Relaxed structures: Ti4TaV3C4

In Ti4TaV3C4, one Ti atom in 8 (site 2 of 2) was replaced by Mg or Zr. All runs used one cell of 24 atoms, in which the atoms and the lattice relaxed.

Ti4TaV3C4 (R3m), relaxed in r2SCAN+SOC:
{"group": "R3m", "cell": {"a": 5.97, "c": 14.44}, "sites": [["C", "3a", 0, 0, 0.1287], ["C", "9b", 0.1681, 0.3363, 0.9548], ["Ta", "3a", 0, 0, 0.3821], ["Ti", "3a", 0, 0, 0.8733], ["Ti", "9b", 0.1704, 0.3407, 0.7064], ["V", "9b", 0.0193, 0.5096, 0.8774]]}

Ti4TaV3C4 (R3m), relaxed in HSE06:
{"group": "R3m", "cell": {"a": 5.943, "c": 14.314}, "sites": [["C", "3a", 0, 0, 0.1294], ["C", "9b", 0.168, 0.336, 0.9545], ["Ta", "3a", 0, 0, 0.3841], ["Ti", "3a", 0, 0, 0.872], ["Ti", "9b", 0.1705, 0.3411, 0.7058], ["V", "9b", 0.0216, 0.5108, 0.8778]]}

Ti4TaV3C4 (R3m), relaxed in HSEsol:
{"group": "R3m", "cell": {"a": 5.9, "c": 14.236}, "sites": [["C", "3a", 0, 0, 0.1294], ["C", "9b", 0.1679, 0.3358, 0.9545], ["Ta", "3a", 0, 0, 0.3841], ["Ti", "3a", 0, 0, 0.8718], ["Ti", "9b", 0.1703, 0.3406, 0.706], ["V", "9b", 0.0205, 0.5103, 0.8778]]}

Mg substituting for Ti (site 2 of 2) in Ti4TaV3C4 (R3m), 1 in 8, relaxed in r2SCAN:
{"group": "R3m", "cell": {"a": 5.995, "c": 28.974}, "sites": [["C", "3a", 0, 0, 0.0642], ["C", "3a", 0, 0, 0.5651], ["C", "9b", 0.0022, 0.5011, 0.8104], ["C", "9b", 0.0093, 0.5046, 0.312], ["Mg", "3a", 0, 0, 0.9335], ["Ta", "3a", 0, 0, 0.1895], ["Ta", "3a", 0, 0, 0.6946], ["Ti", "3a", 0, 0, 0.4359], ["Ti", "9b", 0.0121, 0.5061, 0.6857], ["Ti", "9b", 0.0129, 0.5064, 0.1857], ["V", "9b", 0.1767, 0.3534, 0.7717], ["V", "9b", 0.1793, 0.3586, 0.2736]]}

Mg substituting for Ti (site 2 of 2) in Ti4TaV3C4 (R3m), 1 in 8, relaxed in PBEsol:
{"group": "R3m", "cell": {"a": 5.946, "c": 28.822}, "sites": [["C", "3a", 0, 0, 0.064], ["C", "3a", 0, 0, 0.565], ["C", "9b", 0.002, 0.501, 0.8105], ["C", "9b", 0.0088, 0.5044, 0.312], ["Mg", "3a", 0, 0, 0.9331], ["Ta", "3a", 0, 0, 0.1896], ["Ta", "3a", 0, 0, 0.6941], ["Ti", "3a", 0, 0, 0.4361], ["Ti", "9b", 0.0114, 0.5057, 0.6859], ["Ti", "9b", 0.0126, 0.5063, 0.1858], ["V", "9b", 0.176, 0.3521, 0.7718], ["V", "9b", 0.1784, 0.3567, 0.2735]]}

Mg substituting for Ti (site 2 of 2) in Ti4TaV3C4 (R3m), 1 in 8, relaxed in r2SCAN+SOC:
{"group": "R3m", "cell": {"a": 5.995, "c": 28.967}, "sites": [["C", "3a", 0, 0, 0.4349], ["C", "3a", 0, 0, 0.9358], ["C", "9b", 0.1678, 0.3356, 0.523], ["C", "9b", 0.1714, 0.3427, 0.0214], ["Mg", "3a", 0, 0, 0.0665], ["Ta", "3a", 0, 0, 0.3054], ["Ta", "3a", 0, 0, 0.8105], ["Ti", "3a", 0, 0, 0.564], ["Ti", "9b", 0.1728, 0.3455, 0.6476], ["Ti", "9b", 0.1731, 0.3462, 0.1476], ["V", "9b", 0.0202, 0.5101, 0.5616], ["V", "9b", 0.0252, 0.5126, 0.0597]]}

Mg substituting for Ti (site 2 of 2) in Ti4TaV3C4 (R3m), 1 in 8, relaxed in HSE06:
{"group": "R3m", "cell": {"a": 5.969, "c": 28.786}, "sites": [["C", "3a", 0, 0, 0.4346], ["C", "3a", 0, 0, 0.9354], ["C", "9b", 0.1675, 0.335, 0.5233], ["C", "9b", 0.1716, 0.3431, 0.0213], ["Mg", "3a", 0, 0, 0.0671], ["Ta", "3a", 0, 0, 0.3035], ["Ta", "3a", 0, 0, 0.8107], ["Ti", "3a", 0, 0, 0.5647], ["Ti", "9b", 0.1729, 0.3458, 0.6478], ["Ti", "9b", 0.1743, 0.3486, 0.148], ["V", "9b", 0.0222, 0.5111, 0.5614], ["V", "9b", 0.0284, 0.5142, 0.0595]]}

Mg substituting for Ti (site 2 of 2) in Ti4TaV3C4 (R3m), 1 in 8, relaxed in HSEsol:
{"group": "R3m", "cell": {"a": 5.924, "c": 28.623}, "sites": [["C", "3a", 0, 0, 0.4346], ["C", "3a", 0, 0, 0.9355], ["C", "9b", 0.1675, 0.3349, 0.5233], ["C", "9b", 0.1714, 0.3429, 0.0214], ["Mg", "3a", 0, 0, 0.0672], ["Ta", "3a", 0, 0, 0.3037], ["Ta", "3a", 0, 0, 0.8104], ["Ti", "3a", 0, 0, 0.5649], ["Ti", "9b", 0.1725, 0.345, 0.6477], ["Ti", "9b", 0.1739, 0.3478, 0.1479], ["V", "9b", 0.0212, 0.5106, 0.5615], ["V", "9b", 0.027, 0.5135, 0.0595]]}

Zr substituting for Ti (site 2 of 2) in Ti4TaV3C4 (R3m), 1 in 8, relaxed in r2SCAN:
{"group": "R3m", "cell": {"a": 6.012, "c": 29.075}, "sites": [["C", "3a", 0, 0, 0.0645], ["C", "3a", 0, 0, 0.5644], ["C", "9b", 0.0041, 0.5021, 0.8102], ["C", "9b", 0.0091, 0.5045, 0.3125], ["Ta", "3a", 0, 0, 0.1912], ["Ta", "3a", 0, 0, 0.6928], ["Ti", "3a", 0, 0, 0.4358], ["Ti", "9b", 0.0092, 0.5046, 0.6868], ["Ti", "9b", 0.0134, 0.5067, 0.185], ["V", "9b", 0.1776, 0.3552, 0.7721], ["V", "9b", 0.1786, 0.3573, 0.273], ["Zr", "3a", 0, 0, 0.9326]]}

Zr substituting for Ti (site 2 of 2) in Ti4TaV3C4 (R3m), 1 in 8, relaxed in PBEsol:
{"group": "R3m", "cell": {"a": 5.964, "c": 28.903}, "sites": [["C", "3a", 0, 0, 0.0642], ["C", "3a", 0, 0, 0.5641], ["C", "9b", 0.0038, 0.5019, 0.8103], ["C", "9b", 0.0086, 0.5043, 0.3126], ["Ta", "3a", 0, 0, 0.191], ["Ta", "3a", 0, 0, 0.6926], ["Ti", "3a", 0, 0, 0.436], ["Ti", "9b", 0.0087, 0.5044, 0.6869], ["Ti", "9b", 0.0129, 0.5065, 0.1851], ["V", "9b", 0.1768, 0.3536, 0.772], ["V", "9b", 0.1778, 0.3556, 0.2729], ["Zr", "3a", 0, 0, 0.9327]]}

Zr substituting for Ti (site 2 of 2) in Ti4TaV3C4 (R3m), 1 in 8, relaxed in r2SCAN+SOC:
{"group": "R3m", "cell": {"a": 6.012, "c": 29.072}, "sites": [["C", "3a", 0, 0, 0.4357], ["C", "3a", 0, 0, 0.9355], ["C", "9b", 0.1687, 0.3375, 0.5231], ["C", "9b", 0.1712, 0.3424, 0.0208], ["Ta", "3a", 0, 0, 0.3073], ["Ta", "3a", 0, 0, 0.8088], ["Ti", "3a", 0, 0, 0.5641], ["Ti", "9b", 0.1712, 0.3425, 0.6466], ["Ti", "9b", 0.1734, 0.3467, 0.1484], ["V", "9b", 0.0219, 0.5109, 0.5613], ["V", "9b", 0.0239, 0.512, 0.0603], ["Zr", "3a", 0, 0, 0.0673]]}

Zr substituting for Ti (site 2 of 2) in Ti4TaV3C4 (R3m), 1 in 8, relaxed in HSE06:
{"group": "R3m", "cell": {"a": 5.987, "c": 28.835}, "sites": [["C", "3a", 0, 0, 0.065], ["C", "3a", 0, 0, 0.5649], ["C", "9b", 0.0039, 0.502, 0.8099], ["C", "9b", 0.0093, 0.5046, 0.3124], ["Ta", "3a", 0, 0, 0.1919], ["Ta", "3a", 0, 0, 0.6946], ["Ti", "3a", 0, 0, 0.435], ["Ti", "9b", 0.01, 0.505, 0.6863], ["Ti", "9b", 0.0145, 0.5072, 0.1846], ["V", "9b", 0.1788, 0.3577, 0.7722], ["V", "9b", 0.1804, 0.3608, 0.2734], ["Zr", "3a", 0, 0, 0.9321]]}

Zr substituting for Ti (site 2 of 2) in Ti4TaV3C4 (R3m), 1 in 8, relaxed in HSEsol:
{"group": "R3m", "cell": {"a": 5.944, "c": 28.674}, "sites": [["C", "3a", 0, 0, 0.0649], ["C", "3a", 0, 0, 0.5648], ["C", "9b", 0.0038, 0.5019, 0.8099], ["C", "9b", 0.0091, 0.5046, 0.3124], ["Ta", "3a", 0, 0, 0.192], ["Ta", "3a", 0, 0, 0.6945], ["Ti", "3a", 0, 0, 0.4349], ["Ti", "9b", 0.0095, 0.5047, 0.6864], ["Ti", "9b", 0.014, 0.507, 0.1847], ["V", "9b", 0.1783, 0.3567, 0.7722], ["V", "9b", 0.1798, 0.3596, 0.2733], ["Zr", "3a", 0, 0, 0.9319]]}
